Relaxed structures from a DFT study of P on O's site in Al2O3 (R-3c)

They can include metastable forms and reference structures, such as a clean host or a free molecule. Learned potentials proposed many of the starting structures, and made any amorphous part.

A periodic cell (Al32O47P, charge +6, net moment 1 μB), relaxed in HSE06:
80
Lattice="-4.7595 -8.2436 0 -9.5189 0 0 -4.7595 -2.7479 -8.6638" pbc="T T T"
Al -14.131 -2.755 -8.511
Al -14.232 -8.235 -8.416
Al -9.456 -8.19 -8.382
Al -11.799 -4.188 -8.371
Al -7.156 -4.192 -8.422
O -13.281 -9.659 -7.597
O -8.57 -9.638 -7.592
O -11.136 -8.389 -7.612
O -15.896 -8.314 -7.628
O -13.494 -6.743 -7.582
O -6.167 -5.489 -7.614
O -11.163 -2.64 -7.581
O -8.749 -6.757 -7.534
O -10.915 -5.512 -7.526
O -13.487 -4.16 -7.541
O -8.735 -4.243 -7.533
O -6.105 -2.753 -7.365
Al -11.839 -6.874 -6.723
Al -7.103 -6.822 -6.725
Al -9.501 -2.782 -6.729
Al -16.547 -9.482 -6.403
Al -14.21 -5.574 -6.279
Al -12.017 -9.538 -6.249
Al -9.491 -5.527 -6.117
P -5.076 -2.793 -6.086
O -15.008 -9.752 -5.466
O -10.332 -9.753 -5.379
O -7.863 -8.211 -5.42
O -12.628 -8.093 -5.431
O -15.197 -6.868 -5.446
O -10.418 -6.927 -5.372
O -12.596 -5.571 -5.408
O -7.829 -5.62 -5.368
O -5.488 -4.092 -5.368
O -10.259 -4.017 -5.381
O -8.021 -2.754 -5.418
Al -14.289 -8.247 -4.705
Al -9.462 -8.273 -4.497
Al -7.167 -4.128 -4.472
Al -11.792 -4.283 -4.419
Al -11.851 -6.936 -4.074
Al -7.119 -6.856 -4.085
Al -9.512 -2.76 -4.102
O -6.198 -8.256 -3.3
O -13.531 -6.98 -3.294
O -11.167 -2.859 -3.261
O -8.773 -1.268 -3.303
O -10.954 -8.284 -3.199
O -8.741 -7.012 -3.215
O -11.141 -5.449 -3.19
O -6.374 -5.404 -3.189
O -8.585 -4.114 -3.23
O -3.775 -4.124 -3.225
O -6.417 -2.874 -3.175
O -3.983 -1.266 -3.192
Al -4.741 -2.759 -2.583
Al -4.694 -5.527 -2.456
Al -9.473 -5.512 -2.415
Al -7.172 -1.385 -2.426
Al -2.323 -1.345 -2.45
Al -14.261 -8.246 -2.224
Al -9.448 -8.211 -1.885
Al -11.836 -4.173 -1.868
Al -7.159 -4.108 -1.894
O -5.399 -4.146 -1.152
O -10.172 -6.768 -1.06
O -12.826 -5.516 -1.074
O -8.049 -5.457 -1.081
O -10.214 -4.246 -1.085
O -3.155 -2.649 -1.145
O -5.57 -1.467 -1.129
O -7.758 -8.374 -1.008
O -12.694 -8.326 -1.037
O -5.421 -6.922 -0.966
O -7.829 -2.595 -1.038
O -10.301 -1.28 -0.986
Al -11.793 -6.824 -0.307
Al -7.174 -6.778 -0.31
Al -9.473 -2.83 -0.255
Al -4.715 -2.755 -0.019

A periodic cell (Al32O47P, charge +5), relaxed in HSE06:
80
Lattice="-4.7595 -8.2436 0 -9.5189 0 0 -4.7595 -2.7479 -8.6638" pbc="T T T"
Al -9.517 -5.495 -8.663
Al -14.259 -8.238 -8.431
Al -9.485 -8.19 -8.401
Al -11.871 -4.177 -8.393
Al -7.201 -4.111 -8.41
Al -4.762 -2.743 -8.368
O -6.414 -2.632 -7.652
O -13.362 -9.63 -7.605
O -8.587 -9.623 -7.62
O -11.145 -8.359 -7.623
O -15.93 -8.308 -7.639
O -13.53 -6.743 -7.604
O -6.216 -5.464 -7.631
O -13.535 -4.198 -7.603
O -11.199 -2.643 -7.588
O -8.782 -6.751 -7.541
O -10.969 -5.503 -7.537
O -8.796 -4.233 -7.542
Al -11.881 -6.899 -6.744
Al -7.121 -6.812 -6.748
Al -9.536 -2.751 -6.739
Al -16.584 -9.486 -6.411
Al -11.939 -9.646 -6.342
Al -14.241 -5.528 -6.337
Al -9.519 -5.504 -6.129
O -15.045 -9.743 -5.465
O -12.604 -8.147 -5.462
O -15.201 -6.847 -5.468
O -10.25 -9.76 -5.411
O -7.879 -8.185 -5.433
O -10.441 -6.901 -5.384
O -12.638 -5.566 -5.419
O -7.844 -5.603 -5.39
O -10.286 -4.006 -5.387
O -5.494 -3.992 -5.442
O -8.052 -2.752 -5.425
P -4.586 -2.755 -5.42
Al -14.278 -8.244 -4.722
Al -9.481 -8.22 -4.514
Al -7.18 -4.102 -4.51
Al -11.825 -4.262 -4.441
Al -11.88 -6.935 -4.104
Al -7.121 -6.849 -4.107
Al -9.536 -2.753 -4.113
O -6.21 -8.243 -3.314
O -13.541 -6.994 -3.31
O -11.198 -2.859 -3.263
O -8.798 -1.268 -3.31
O -10.975 -8.283 -3.221
O -8.769 -7.003 -3.247
O -11.171 -5.437 -3.213
O -6.386 -5.386 -3.229
O -8.603 -4.116 -3.247
O -3.83 -4.122 -3.235
O -6.413 -2.868 -3.199
O -4.018 -1.302 -3.247
Al -4.725 -5.555 -2.453
Al -4.761 -2.759 -2.481
Al -2.352 -1.325 -2.459
Al -9.499 -5.509 -2.421
Al -7.202 -1.391 -2.441
Al -14.277 -8.251 -2.188
Al -9.503 -8.199 -1.912
Al -11.856 -4.164 -1.881
Al -7.189 -4.135 -1.911
O -5.434 -4.13 -1.159
O -3.22 -2.659 -1.161
O -5.6 -1.47 -1.153
O -7.854 -8.386 -1.108
O -10.233 -6.763 -1.087
O -12.846 -5.499 -1.095
O -8.061 -5.5 -1.094
O -10.232 -4.238 -1.101
O -7.854 -2.614 -1.08
O -12.736 -8.343 -1.028
O -5.434 -6.873 -1.028
O -10.361 -1.286 -1.034
Al -7.188 -6.864 -0.277
Al -11.857 -6.835 -0.307
Al -9.504 -2.8 -0.276

A periodic cell (Al32O47P, charge +4, net moment 1 μB), relaxed in HSE06:
80
Lattice="-4.7595 -8.2436 0 -9.5189 0 0 -4.7595 -2.7479 -8.6638" pbc="T T T"
Al -14.261 -8.235 -8.434
Al -9.494 -8.164 -8.43
Al -11.863 -4.179 -8.425
Al -7.202 -4.105 -8.417
Al -4.742 -2.732 -8.27
O -8.556 -9.55 -7.682
O -13.53 -4.268 -7.673
O -6.429 -2.624 -7.653
O -13.361 -9.618 -7.599
O -15.921 -8.305 -7.633
O -11.148 -8.343 -7.634
O -13.541 -6.753 -7.604
O -8.786 -6.734 -7.555
O -10.97 -5.5 -7.552
O -6.232 -5.47 -7.644
O -8.804 -4.221 -7.55
O -11.209 -2.642 -7.592
Al -7.129 -6.815 -6.752
Al -11.892 -6.889 -6.748
Al -9.539 -2.737 -6.742
Al -16.604 -9.494 -6.406
Al -11.913 -9.635 -6.319
Al -14.263 -5.516 -6.333
Al -9.528 -5.493 -6.137
P -4.558 -2.747 -5.612
O -15.051 -9.735 -5.465
O -12.61 -8.137 -5.458
O -15.211 -6.849 -5.465
O -10.274 -9.732 -5.379
O -7.887 -8.175 -5.437
O -10.447 -6.894 -5.393
O -12.643 -5.565 -5.43
O -7.85 -5.595 -5.399
O -10.303 -3.993 -5.396
O -5.486 -4.036 -5.424
O -8.059 -2.746 -5.429
Al -14.283 -8.238 -4.71
Al -9.502 -8.247 -4.525
Al -11.884 -4.206 -4.467
Al -7.14 -4.089 -4.536
Al -11.882 -6.907 -4.11
Al -7.138 -6.843 -4.112
Al -9.541 -2.755 -4.117
O -6.214 -8.228 -3.307
O -13.545 -6.992 -3.306
O -8.785 -6.985 -3.259
O -8.601 -4.114 -3.263
O -11.204 -2.837 -3.263
O -8.811 -1.261 -3.308
O -10.995 -8.258 -3.211
O -11.173 -5.406 -3.239
O -6.393 -5.389 -3.222
O -3.822 -4.136 -3.209
O -6.423 -2.862 -3.205
O -4.022 -1.248 -3.206
Al -4.757 -2.747 -2.562
Al -4.727 -5.551 -2.454
Al -7.209 -1.384 -2.451
Al -9.509 -5.496 -2.436
Al -2.353 -1.307 -2.445
Al -14.284 -8.242 -2.157
Al -9.505 -8.188 -1.922
Al -11.862 -4.151 -1.904
Al -7.19 -4.134 -1.93
O -5.439 -4.126 -1.166
O -3.221 -2.643 -1.167
O -5.617 -1.455 -1.153
O -7.86 -8.364 -1.097
O -10.24 -6.752 -1.091
O -12.839 -5.483 -1.113
O -8.066 -5.493 -1.099
O -10.237 -4.23 -1.112
O -7.858 -2.622 -1.108
O -12.737 -8.34 -1.026
O -5.438 -6.857 -1.026
O -10.381 -1.284 -1.039
Al -7.188 -6.851 -0.269
Al -11.866 -6.815 -0.311
Al -9.502 -2.795 -0.281
Al -4.759 -2.734 -0.028

A periodic cell (Al32O47P, charge +3), relaxed in HSE06:
80
Lattice="-4.7595 -8.2436 0 -9.5189 0 0 -4.7595 -2.7479 -8.6638" pbc="T T T"
Al -14.25 -8.246 -8.424
Al -9.52 -8.143 -8.421
Al -11.837 -4.177 -8.421
Al -7.188 -4.138 -8.411
Al -4.677 -2.722 -8.027
O -8.528 -9.476 -7.679
O -13.514 -4.332 -7.69
O -13.363 -9.629 -7.581
O -11.167 -8.355 -7.609
O -15.897 -8.298 -7.612
O -13.538 -6.775 -7.59
O -8.78 -6.721 -7.571
O -10.959 -5.518 -7.568
O -6.215 -5.495 -7.629
O -8.809 -4.227 -7.566
O -6.425 -2.638 -7.646
O -11.228 -2.636 -7.539
Al -11.894 -6.884 -6.742
Al -7.134 -6.817 -6.749
Al -9.534 -2.752 -6.733
Al -16.588 -9.481 -6.398
Al -11.93 -9.62 -6.305
Al -14.277 -5.525 -6.326
Al -9.526 -5.504 -6.222
P -4.589 -2.743 -5.588
O -5.565 -4.074 -5.464
O -15.045 -9.737 -5.434
O -10.327 -9.67 -5.386
O -7.887 -8.186 -5.419
O -12.629 -8.13 -5.429
O -15.215 -6.864 -5.439
O -10.456 -6.881 -5.399
O -12.647 -5.563 -5.423
O -7.868 -5.622 -5.405
O -10.284 -4.012 -5.401
O -8.068 -2.75 -5.421
Al -14.289 -8.241 -4.647
Al -7.177 -4.127 -4.55
Al -9.512 -8.211 -4.528
Al -11.816 -4.275 -4.45
Al -11.896 -6.933 -4.086
Al -7.129 -6.862 -4.091
Al -9.53 -2.75 -4.104
O -6.207 -8.245 -3.272
O -13.544 -7.008 -3.263
O -8.782 -6.98 -3.251
O -8.594 -4.122 -3.26
O -11.219 -2.86 -3.281
Al -4.669 -2.771 -3.312
O -8.79 -1.273 -3.27
O -10.99 -8.263 -3.196
O -11.144 -5.446 -3.227
O -6.392 -5.401 -3.215
O -3.765 -4.24 -3.171
O -6.415 -2.882 -3.206
O -3.999 -1.18 -3.158
Al -4.742 -5.574 -2.377
Al -9.492 -5.504 -2.42
Al -7.168 -1.402 -2.404
Al -2.338 -1.33 -2.376
Al -14.276 -8.264 -2.075
Al -9.512 -8.214 -1.882
Al -7.143 -4.155 -1.91
Al -11.868 -4.142 -1.864
O -7.858 -8.359 -1.072
O -10.235 -6.758 -1.066
O -12.815 -5.487 -1.097
O -8.061 -5.508 -1.09
O -10.222 -4.242 -1.113
O -5.461 -4.223 -1.099
O -7.845 -2.65 -1.116
O -3.134 -2.631 -1.112
O -5.686 -1.377 -1.075
O -10.394 -1.335 -1.059
O -12.739 -8.34 -0.977
O -5.441 -6.853 -1.016
Al -7.167 -6.866 -0.256
Al -11.87 -6.809 -0.3
Al -9.486 -2.802 -0.288
Al -4.757 -2.735 -0.177

A periodic cell (Al32O47P, charge +2, net moment 1 μB), relaxed in HSE06:
80
Lattice="-4.7595 -8.2436 0 -9.5189 0 0 -4.7595 -2.7479 -8.6638" pbc="T T T"
Al -9.552 -8.171 -8.464
Al -11.818 -4.113 -8.488
Al -7.153 -4.105 -8.458
Al -14.262 -8.234 -8.42
O -8.609 -9.503 -7.666
O -13.379 -9.597 -7.573
O -11.188 -8.342 -7.585
O -15.919 -8.244 -7.629
O -13.551 -6.664 -7.583
O -8.775 -6.714 -7.599
O -10.977 -5.465 -7.56
O -6.132 -5.402 -7.578
O -8.78 -4.222 -7.594
O -11.122 -2.611 -7.618
O -6.492 -2.604 -7.626
O -13.298 -3.931 -7.2
Al -7.128 -6.75 -6.753
Al -4.957 -2.441 -6.841
Al -11.892 -6.858 -6.731
Al -9.49 -2.764 -6.723
Al -16.552 -9.338 -6.37
Al -11.992 -9.579 -6.25
Al -9.502 -5.522 -6.26
Al -14.282 -5.504 -6.168
P -12.561 -3.12 -5.884
O -15.014 -9.727 -5.432
O -10.301 -9.708 -5.429
O -12.664 -8.153 -5.401
O -7.876 -8.08 -5.435
O -15.21 -6.877 -5.41
O -10.44 -6.894 -5.416
O -12.625 -5.725 -5.353
O -7.848 -5.6 -5.427
O -10.136 -4.082 -5.35
O -5.503 -3.993 -5.376
O -8.066 -2.74 -5.406
Al -9.51 -8.258 -4.584
Al -7.176 -4.132 -4.557
Al -14.299 -8.258 -4.549
Al -11.716 -4.403 -4.393
Al -11.917 -6.991 -4.078
Al -7.142 -6.875 -4.083
Al -9.509 -2.764 -4.078
Al -4.85 -2.826 -4.015
O -6.229 -8.273 -3.258
O -4.011 -1.339 -3.341
O -10.964 -8.299 -3.243
O -13.563 -7.024 -3.228
O -8.787 -7.019 -3.246
O -11.157 -5.527 -3.168
O -6.423 -5.39 -3.242
O -3.827 -4.161 -3.23
O -8.601 -4.137 -3.215
O -11.16 -2.925 -3.242
O -6.459 -2.873 -3.213
O -8.809 -1.281 -3.235
Al -9.497 -5.541 -2.39
Al -4.776 -5.528 -2.416
Al -7.169 -1.379 -2.414
Al -2.391 -1.402 -2.445
Al -9.525 -8.251 -1.928
Al -14.298 -8.249 -1.921
Al -11.935 -4.128 -1.882
Al -7.15 -4.122 -1.907
O -12.636 -8.37 -1.066
O -7.873 -8.372 -1.119
O -10.242 -6.78 -1.065
O -5.515 -6.755 -1.096
O -12.848 -5.486 -1.105
O -8.079 -5.485 -1.068
O -10.273 -4.276 -1.099
O -5.501 -4.211 -1.078
O -3.095 -2.629 -1.083
O -5.673 -1.392 -1.105
O -7.899 -2.611 -1.022
O -10.414 -1.376 -1.047
Al -7.163 -6.862 -0.271
Al -11.927 -6.846 -0.318
Al -9.58 -2.839 -0.328
Al -4.745 -2.733 -0.237

A periodic cell (Al32O47P, charge +1), relaxed in HSE06:
80
Lattice="-4.7595 -8.2436 0 -9.5189 0 0 -4.7595 -2.7479 -8.6638" pbc="T T T"
Al -7.149 -4.108 -8.456
Al -14.259 -8.229 -8.429
Al -9.539 -8.184 -8.449
Al -11.828 -4.072 -8.423
O -8.614 -9.52 -7.662
O -11.057 -2.557 -7.705
O -13.367 -9.59 -7.585
O -11.191 -8.332 -7.594
O -15.905 -8.243 -7.626
O -13.548 -6.658 -7.584
O -8.771 -6.717 -7.597
O -10.971 -5.46 -7.555
O -6.137 -5.412 -7.588
O -8.774 -4.226 -7.596
O -6.489 -2.604 -7.63
O -13.291 -3.911 -7.13
Al -4.964 -2.46 -6.799
Al -11.893 -6.852 -6.73
Al -7.121 -6.771 -6.742
Al -9.499 -2.761 -6.742
Al -16.507 -9.398 -6.385
Al -12.006 -9.573 -6.251
Al -9.499 -5.525 -6.263
Al -14.276 -5.462 -6.168
P -12.663 -2.991 -5.687
O -14.954 -9.705 -5.438
O -10.367 -9.678 -5.437
O -12.664 -8.135 -5.405
O -7.854 -8.098 -5.444
O -15.2 -6.864 -5.407
O -10.435 -6.895 -5.416
O -7.864 -5.619 -5.42
O -10.131 -4.08 -5.363
O -5.604 -4.04 -5.374
O -8.072 -2.743 -5.412
O -12.616 -5.714 -5.35
Al -9.505 -8.278 -4.598
Al -14.29 -8.244 -4.55
Al -7.205 -4.143 -4.552
Al -11.7 -4.394 -4.42
Al -11.911 -6.983 -4.078
Al -7.14 -6.884 -4.09
Al -4.838 -2.873 -4.061
Al -9.51 -2.747 -4.094
O -6.225 -8.279 -3.259
O -8.784 -7.023 -3.256
O -4.026 -1.338 -3.331
O -10.969 -8.293 -3.236
O -13.559 -7.025 -3.224
O -11.151 -5.516 -3.181
O -6.437 -5.405 -3.222
O -3.844 -4.19 -3.179
O -8.608 -4.131 -3.218
O -11.152 -2.917 -3.232
O -6.452 -2.88 -3.208
O -8.798 -1.281 -3.228
Al -9.494 -5.542 -2.397
Al -4.784 -5.538 -2.399
Al -7.156 -1.387 -2.393
Al -2.399 -1.405 -2.447
Al -14.29 -8.257 -1.919
Al -9.526 -8.257 -1.937
Al -11.946 -4.138 -1.889
Al -7.144 -4.117 -1.905
O -12.639 -8.373 -1.061
O -7.871 -8.37 -1.12
O -10.229 -6.761 -1.097
O -5.513 -6.763 -1.097
O -12.837 -5.5 -1.087
O -8.075 -5.48 -1.07
O -10.272 -4.271 -1.102
O -5.503 -4.221 -1.062
O -3.096 -2.631 -1.083
O -5.677 -1.393 -1.101
O -7.896 -2.608 -1.008
O -10.413 -1.376 -1.045
Al -11.905 -6.861 -0.308
Al -7.158 -6.86 -0.266
Al -9.578 -2.837 -0.324
Al -4.753 -2.733 -0.238

A periodic cell (Al32O47P, net moment 1 μB), relaxed in HSE06:
80
Lattice="-4.7595 -8.2436 0 -9.5189 0 0 -4.7595 -2.7479 -8.6638" pbc="T T T"
Al -7.159 -4.113 -8.455
Al -14.256 -8.217 -8.444
Al -9.536 -8.21 -8.444
Al -11.905 -4.099 -8.412
O -8.608 -9.557 -7.677
O -11.112 -2.585 -7.663
O -13.361 -9.602 -7.601
O -11.187 -8.34 -7.603
O -15.909 -8.242 -7.643
O -13.548 -6.733 -7.58
O -8.796 -6.727 -7.6
O -10.987 -5.471 -7.564
O -6.215 -5.456 -7.598
O -13.568 -4.2 -7.575
O -8.793 -4.226 -7.598
O -6.464 -2.618 -7.622
Al -7.143 -6.77 -6.752
Al -4.864 -2.644 -6.821
Al -11.901 -6.868 -6.739
Al -9.506 -2.755 -6.748
Al -16.479 -9.362 -6.39
Al -11.951 -9.601 -6.267
Al -9.512 -5.517 -6.271
Al -14.267 -5.457 -6.234
O -14.903 -9.679 -5.464
O -7.858 -8.054 -5.459
O -10.335 -9.701 -5.443
O -12.634 -8.141 -5.414
O -15.195 -6.854 -5.422
O -10.436 -6.889 -5.419
O -12.617 -5.69 -5.383
O -7.875 -5.604 -5.428
O -10.144 -4.065 -5.377
O -5.577 -4.045 -5.397
P -12.644 -2.747 -5.422
O -8.061 -2.749 -5.42
Al -9.507 -8.285 -4.608
Al -14.272 -8.227 -4.571
Al -7.192 -4.143 -4.575
Al -11.718 -4.38 -4.452
Al -11.903 -6.972 -4.09
Al -7.142 -6.873 -4.103
Al -9.507 -2.743 -4.093
Al -4.863 -2.853 -4.024
O -6.227 -8.269 -3.278
O -8.788 -7.006 -3.261
O -4.049 -1.296 -3.266
O -10.974 -8.286 -3.244
O -13.555 -7.013 -3.242
O -11.15 -5.498 -3.197
O -6.428 -5.399 -3.238
O -3.848 -4.184 -3.165
O -8.602 -4.138 -3.242
O -11.111 -2.912 -3.177
O -6.463 -2.879 -3.22
O -8.793 -1.27 -3.243
Al -9.496 -5.524 -2.397
Al -4.776 -5.531 -2.398
Al -7.158 -1.385 -2.387
Al -2.386 -1.399 -2.431
Al -14.296 -8.26 -1.935
Al -9.528 -8.254 -1.938
Al -11.918 -4.12 -1.878
Al -7.153 -4.125 -1.917
O -12.64 -8.368 -1.097
O -7.878 -8.36 -1.109
O -10.242 -6.759 -1.096
O -5.511 -6.765 -1.112
O -12.827 -5.498 -1.089
O -8.067 -5.497 -1.088
O -10.241 -4.237 -1.082
O -5.51 -4.231 -1.067
O -7.878 -2.636 -1.069
O -3.122 -2.628 -1.082
O -10.453 -1.368 -1.085
O -5.693 -1.383 -1.093
Al -11.918 -6.875 -0.3
Al -7.152 -6.87 -0.26
Al -9.528 -2.74 -0.239
Al -4.777 -2.734 -0.243

A periodic cell (Al32O47P, charge -1), relaxed in HSE06:
80
Lattice="-4.7595 -8.2436 0 -9.5189 0 0 -4.7595 -2.7479 -8.6638" pbc="T T T"
Al -7.152 -4.111 -8.455
Al -14.26 -8.228 -8.435
Al -9.53 -8.206 -8.442
Al -11.913 -4.096 -8.387
O -8.611 -9.546 -7.695
O -13.604 -4.264 -7.66
O -11.088 -2.581 -7.686
O -13.35 -9.607 -7.594
O -15.908 -8.261 -7.614
O -11.18 -8.34 -7.604
O -13.547 -6.758 -7.578
O -8.796 -6.724 -7.594
O -10.988 -5.475 -7.553
O -6.229 -5.474 -7.609
O -8.789 -4.226 -7.594
O -6.439 -2.622 -7.614
Al -4.807 -2.688 -6.83
Al -11.902 -6.881 -6.732
Al -7.138 -6.777 -6.743
Al -9.51 -2.752 -6.743
Al -11.929 -9.613 -6.259
Al -16.503 -9.382 -6.338
Al -9.505 -5.516 -6.26
Al -14.259 -5.449 -6.242
O -14.888 -9.681 -5.458
O -7.862 -8.02 -5.45
O -10.341 -9.68 -5.429
O -12.628 -8.153 -5.41
O -15.188 -6.852 -5.418
O -10.429 -6.891 -5.414
O -12.62 -5.724 -5.383
O -7.868 -5.591 -5.422
O -10.128 -4.064 -5.374
O -5.583 -4.064 -5.404
P -12.691 -2.75 -5.414
O -8.053 -2.749 -5.416
Al -9.499 -8.293 -4.591
Al -14.265 -8.227 -4.572
Al -7.17 -4.129 -4.573
Al -11.742 -4.36 -4.497
Al -11.899 -6.965 -4.09
Al -7.144 -6.861 -4.101
Al -9.51 -2.745 -4.09
Al -4.808 -2.81 -4.001
O -6.229 -8.265 -3.28
O -8.787 -6.982 -3.255
O -10.989 -8.267 -3.224
O -13.555 -7.016 -3.239
O -11.15 -5.479 -3.218
O -6.422 -5.399 -3.228
O -8.59 -4.134 -3.238
O -6.439 -2.874 -3.218
O -8.79 -1.27 -3.239
O -4.086 -1.232 -3.172
O -3.852 -4.195 -3.137
O -11.087 -2.914 -3.145
Al -9.501 -5.513 -2.397
Al -4.771 -5.535 -2.391
Al -7.152 -1.387 -2.378
Al -2.393 -1.402 -2.445
Al -14.296 -8.264 -1.934
Al -9.528 -8.245 -1.916
Al -11.917 -4.119 -1.894
Al -7.145 -4.127 -1.921
O -12.644 -8.368 -1.09
O -7.873 -8.347 -1.085
O -5.509 -6.765 -1.113
O -10.244 -6.748 -1.093
O -12.816 -5.497 -1.084
O -8.063 -5.497 -1.084
O -10.243 -4.248 -1.076
O -5.508 -4.23 -1.056
O -7.873 -2.649 -1.084
O -3.126 -2.628 -1.079
O -10.463 -1.368 -1.095
O -5.703 -1.382 -1.072
Al -11.917 -6.875 -0.276
Al -9.528 -2.749 -0.253
Al -7.145 -6.867 -0.248
Al -4.777 -2.729 -0.235

A periodic cell (Al32O47P, charge +7), relaxed in DD-RSH-CAM:
80
Lattice="-4.7595 -8.2436 0 -9.5189 0 0 -4.7595 -2.7479 -8.6638" pbc="T T T"
Al -18.853 -10.866 -8.48
Al -11.611 -4.123 -8.506
Al -14.219 -8.239 -8.418
Al -9.44 -8.147 -8.399
Al -7.139 -4.181 -8.45
O -8.493 -9.513 -7.673
O -13.279 -9.642 -7.604
O -11.127 -8.386 -7.615
O -15.856 -8.285 -7.627
O -13.489 -6.661 -7.581
O -10.905 -5.478 -7.55
O -6.116 -5.465 -7.592
O -8.718 -4.236 -7.553
O -11.13 -2.629 -7.59
O -8.732 -6.729 -7.545
O -6.255 -2.766 -7.402
O -13.604 -3.598 -6.951
Al -11.824 -6.855 -6.742
Al -7.104 -6.819 -6.717
Al -9.483 -2.78 -6.729
Al -16.522 -9.458 -6.431
Al -12.015 -9.531 -6.274
Al -14.241 -5.669 -6.189
P -5.291 -3.021 -6.183
Al -9.488 -5.533 -6.127
O -10.156 -9.932 -5.492
O -15.003 -9.765 -5.466
O -7.85 -8.217 -5.424
O -12.627 -8.107 -5.437
O -15.215 -6.923 -5.411
O -10.422 -6.948 -5.402
O -7.848 -5.651 -5.358
O -12.602 -5.593 -5.411
O -10.244 -4.028 -5.384
O -8.016 -2.746 -5.406
O -5.631 -4.197 -5.322
Al -14.281 -8.288 -4.679
Al -9.45 -8.302 -4.536
Al -11.779 -4.308 -4.44
Al -7.235 -4.17 -4.433
Al -11.851 -6.958 -4.088
Al -7.124 -6.883 -4.068
Al -9.529 -2.771 -4.108
O -6.198 -8.287 -3.273
O -13.53 -7.022 -3.277
O -3.784 -4.127 -3.253
O -11.173 -2.868 -3.268
O -8.798 -1.284 -3.279
O -10.962 -8.322 -3.247
O -8.754 -7.033 -3.228
O -11.144 -5.459 -3.218
O -6.389 -5.431 -3.156
O -8.603 -4.117 -3.208
O -6.45 -2.896 -3.151
O -4.017 -1.282 -3.21
Al -4.766 -2.784 -2.627
Al -4.682 -5.541 -2.476
Al -7.189 -1.398 -2.476
Al -2.381 -1.36 -2.506
Al -9.486 -5.532 -2.425
Al -14.278 -8.271 -2.186
Al -9.444 -8.205 -1.913
Al -11.842 -4.169 -1.908
Al -7.153 -4.112 -1.867
O -5.384 -4.125 -1.156
O -3.11 -2.636 -1.154
O -5.541 -1.461 -1.152
O -10.179 -6.77 -1.08
O -12.824 -5.486 -1.124
O -8.058 -5.45 -1.066
O -10.229 -4.271 -1.106
O -7.744 -8.381 -1.046
O -12.662 -8.338 -0.969
O -5.416 -6.917 -0.959
O -7.829 -2.56 -0.981
O -10.192 -1.249 -0.839
Al -11.8 -6.761 -0.312
Al -7.18 -6.786 -0.324
Al -9.504 -2.886 -0.31
Al -4.663 -2.753 -0.034

A periodic cell (Al32O47P, charge +6, net moment 1 μB), relaxed in DD-RSH-CAM:
80
Lattice="-4.7595 -8.2436 0 -9.5189 0 0 -4.7595 -2.7479 -8.6638" pbc="T T T"
Al -14.11 -2.763 -8.496
Al -14.233 -8.228 -8.423
Al -9.447 -8.197 -8.38
Al -11.797 -4.196 -8.372
Al -7.161 -4.21 -8.445
O -13.277 -9.654 -7.595
O -8.536 -9.626 -7.626
O -11.136 -8.389 -7.606
O -15.886 -8.309 -7.629
O -13.493 -6.747 -7.578
O -6.17 -5.488 -7.615
O -13.475 -4.202 -7.591
O -11.156 -2.647 -7.579
O -8.748 -6.758 -7.537
O -10.91 -5.515 -7.527
O -8.733 -4.246 -7.541
O -6.087 -2.761 -7.361
Al -11.839 -6.867 -6.723
Al -7.099 -6.816 -6.728
Al -9.5 -2.786 -6.732
Al -16.533 -9.469 -6.418
Al -14.205 -5.574 -6.288
Al -12.05 -9.513 -6.24
Al -9.492 -5.531 -6.117
P -5.157 -2.788 -6.065
O -15.001 -9.746 -5.471
O -10.367 -9.747 -5.379
O -7.864 -8.217 -5.421
O -12.639 -8.077 -5.423
O -15.201 -6.864 -5.447
O -10.426 -6.926 -5.37
O -12.598 -5.564 -5.405
O -7.834 -5.629 -5.366
O -5.51 -4.092 -5.371
O -10.25 -4.02 -5.378
O -8.024 -2.751 -5.419
Al -14.299 -8.24 -4.699
Al -9.462 -8.265 -4.492
Al -7.181 -4.139 -4.465
Al -11.778 -4.294 -4.413
Al -11.855 -6.94 -4.067
Al -7.119 -6.856 -4.084
Al -9.512 -2.757 -4.103
O -6.196 -8.252 -3.297
O -13.534 -6.982 -3.284
O -11.166 -2.858 -3.268
O -8.779 -1.267 -3.298
O -10.956 -8.286 -3.201
O -8.744 -7.016 -3.217
O -11.136 -5.448 -3.191
O -6.371 -5.406 -3.191
O -8.582 -4.117 -3.235
O -3.767 -4.12 -3.209
O -6.416 -2.879 -3.165
O -3.99 -1.263 -3.179
Al -4.742 -2.761 -2.574
Al -4.687 -5.521 -2.459
Al -2.325 -1.343 -2.463
Al -9.471 -5.512 -2.411
Al -7.177 -1.389 -2.427
Al -14.264 -8.247 -2.216
Al -9.451 -8.212 -1.88
Al -11.83 -4.17 -1.864
Al -7.155 -4.109 -1.895
O -5.395 -4.143 -1.158
O -10.175 -6.765 -1.062
O -12.822 -5.51 -1.082
O -8.048 -5.46 -1.085
O -10.206 -4.238 -1.084
O -7.819 -2.603 -1.05
O -3.15 -2.647 -1.147
O -5.564 -1.474 -1.13
O -7.758 -8.373 -1.007
O -12.694 -8.329 -1.036
O -10.302 -1.277 -0.982
O -5.418 -6.932 -0.948
Al -11.8 -6.821 -0.308
Al -7.172 -6.774 -0.31
Al -9.458 -2.818 -0.249
Al -4.716 -2.76 -0.013
